Relaxed structures: Rb2Sb2Al2O7

Films of Rb2Sb2Al2O7 were cut with (10-10) or (10-11) faces. Each has the bulk's composition, and bare surfaces. The in-plane lattice was held at the bulk's, and all atoms relaxed.

Rb2Sb2Al2O7 (P-3m1), relaxed in r2SCAN (VASP):
{"group": "P-3m1", "cell": {"a": 5.687, "c": 8.393}, "sites": [["Al", "2c", 0, 0, 0.204], ["O", "1a", 0, 0, 0], ["O", "6i", 0.1679, 0.3358, 0.7201], ["Rb", "2d", "1/3", "2/3", 0.4075], ["Sb", "2d", "1/3", "2/3", 0.8486]]}

The (10-10) surface of Rb2Sb2Al2O7 (P-3m1), 14.8 Å film, relaxed in r2SCAN (VASP):
39
Lattice="5.6861 0 0 0 8.3876 0 0 0 26.1645" pbc="T T F"
Rb 0 3.709 6.287
O 2.843 2.861 6.474
Sb 0 7.853 7.095
O 1.343 6.525 7.406
O 4.343 6.525 7.406
Al 2.843 2.133 7.994
O 2.843 0.379 8.178
Al 2.843 7.057 8.192
O 1.417 2.643 9.001
O 4.269 2.643 9.001
Sb 0 1.529 9.669
Rb 0 5.129 9.736
O 2.843 6.321 9.795
O 0 2.36 11.433
Rb 2.843 3.491 11.433
Sb 2.843 7.219 11.53
O 1.436 6.067 12.249
O 4.25 6.067 12.249
O 0 0 13.082
Al 0 1.707 13.076
Al 0 6.68 13.088
O 1.436 2.321 13.916
O 4.25 2.321 13.916
Sb 2.843 1.169 14.635
Rb 2.843 4.897 14.731
O 0 6.028 14.732
O 2.843 2.066 16.369
Rb 0 3.258 16.428
Sb 0 6.858 16.496
O 1.417 5.745 17.163
O 4.269 5.745 17.163
Al 2.843 1.331 17.973
O 2.843 8.009 17.986
Al 2.843 6.255 18.171
O 1.343 1.863 18.758
O 4.343 1.863 18.758
Sb 0 0.535 19.069
O 2.843 5.526 19.691
Rb 0 4.678 19.878

The (10-10) surface of Rb2Sb2Al2O7 (P-3m1), 14.8 Å film, relaxed in PBEsol (VASP):
39
Lattice="5.6864 0 0 0 8.3775 0 0 0 26.1645" pbc="T T F"
Rb 0 3.694 6.279
O 2.843 2.84 6.43
Sb 0 7.87 7.13
O 1.342 6.518 7.417
O 4.344 6.518 7.417
Al 2.843 2.15 7.978
O 2.843 0.396 8.222
Al 2.843 7.056 8.212
O 1.414 2.693 8.977
O 4.272 2.693 8.977
Sb 0 1.556 9.644
Rb 0 5.145 9.747
O 2.843 6.3 9.813
O 0 2.383 11.418
Rb 2.843 3.49 11.423
Sb 2.843 7.207 11.554
O 1.437 6.033 12.264
O 4.249 6.033 12.264
O 0 0 13.082
Al 0 1.715 13.063
Al 0 6.662 13.102
O 1.437 2.345 13.9
O 4.249 2.345 13.9
Sb 2.843 1.171 14.61
Rb 2.843 4.888 14.742
O 0 5.994 14.746
O 2.843 2.077 16.352
Rb 0 3.232 16.418
Sb 0 6.822 16.52
O 1.414 5.685 17.187
O 4.272 5.685 17.187
O 2.843 7.981 17.943
Al 2.843 1.321 17.953
Al 2.843 6.228 18.186
O 1.342 1.86 18.748
O 4.344 1.86 18.748
Sb 0 0.508 19.034
O 2.843 5.538 19.734
Rb 0 4.683 19.886

The (10-11) surface of Rb2Sb2Al2O7 (P-3m1), 12.7 Å film, relaxed in r2SCAN (VASP):
39
Lattice="10.1332 0.004 0 -1.5975 5.4571 0 0 0 24.7265" pbc="T T F"
O 1.4 0.41 6.544
Rb 1.326 3.351 6.749
Sb 8.247 5.377 7.228
Al 5.52 1.616 7.687
O 4.226 2.726 7.739
O 3.432 5.44 7.739
O 7.076 2.072 8.002
O -0.351 1.362 8.597
O -1.159 4.121 8.597
Al 8.489 2.485 8.936
Sb 4.289 4.218 9.013
Rb 2.438 0.714 9.215
O 2.59 3.721 9.788
O 8.087 2.367 10.671
Rb 8.181 5.357 11.191
Sb 6.42 1.879 11.536
Al 2.297 3.635 11.537
O 1.782 1.994 11.943
O 0.978 4.739 11.943
O 3.736 4.056 12.363
O 7.288 0.661 12.783
O 6.494 3.374 12.783
Sb 2.65 0.776 13.191
Al 5.176 4.477 13.19
Rb -0.708 2.755 13.535
O 0.983 0.288 14.055
O 4.883 4.392 14.938
Rb 6.632 1.942 15.511
Sb 3.184 3.894 15.713
Al 0.581 0.17 15.79
O 9.421 1.293 16.13
O 8.631 3.992 16.13
O 1.994 0.584 16.724
Al 3.55 1.039 17.039
O 4.041 2.672 16.987
O 3.247 5.386 16.987
Sb -0.774 2.736 17.498
Rb 6.147 4.762 17.977
O 7.67 2.245 18.183

The (10-11) surface of Rb2Sb2Al2O7 (P-3m1), 12.7 Å film, relaxed in PBEsol (VASP):
39
Lattice="10.1251 0.0014 0 -1.5976 5.4574 0 0 0 24.7265" pbc="T T F"
O 1.436 0.42 6.533
Rb 1.345 3.356 6.765
Sb 8.273 5.384 7.239
Al 5.548 1.624 7.719
O 4.24 2.731 7.761
O 3.446 5.444 7.761
O 7.122 2.085 7.977
O -0.293 1.377 8.618
O -1.102 4.14 8.618
Al 8.524 2.495 8.94
Sb 4.295 4.22 9.053
Rb 2.457 0.719 9.214
O 2.57 3.715 9.787
O 8.11 2.374 10.678
Rb 8.183 5.358 11.182
Sb 6.427 1.881 11.521
Al 2.283 3.631 11.542
O 1.76 1.986 11.947
O 0.955 4.734 11.947
O 3.732 4.055 12.363
O 7.302 0.667 12.779
O 6.509 3.376 12.779
Sb 2.635 0.771 13.206
Al 5.182 4.479 13.184
Rb -0.718 2.752 13.544
O 0.952 0.279 14.049
O 4.895 4.395 14.94
Rb 6.605 1.933 15.513
Sb 3.17 3.89 15.674
Al 0.538 0.158 15.787
O 9.356 1.276 16.109
O 8.567 3.971 16.109
O 1.94 0.568 16.75
Al 3.514 1.029 17.008
O 4.019 2.667 16.965
O 3.225 5.379 16.965
Sb 9.317 2.727 17.487
Rb 6.12 4.754 17.962
O 7.626 2.232 18.194
